Relaxed structures: Co2RuPtSi8

In Co2RuPtSi8, every Co atom was replaced by Pd or Ir. Each began in the structure of Co2RuPtSi8, and the atoms and the lattice relaxed within its symmetry.

Pd2RuPtSi8 (Pmm2), held on the lattice of Co2RuPtSi8, relaxed in PBE:
{"group": "Pmm2", "cell": {"a": 3.835, "b": 5.678, "c": 7.852}, "sites": [["Pd", "1a", 0, 0, 0.6231], ["Pd", "1d", 0.5, 0.5, 0.3738], ["Pt", "1a", 0, 0, 0.1314], ["Ru", "1d", 0.5, 0.5, 0.872], ["Si", "2g", 0, 0.2502, 0.8747], ["Si", "2g", 0, 0.2508, 0.3784], ["Si", "2h", 0.5, 0.2554, 0.6288], ["Si", "2h", 0.5, 0.2607, 0.1179]]}
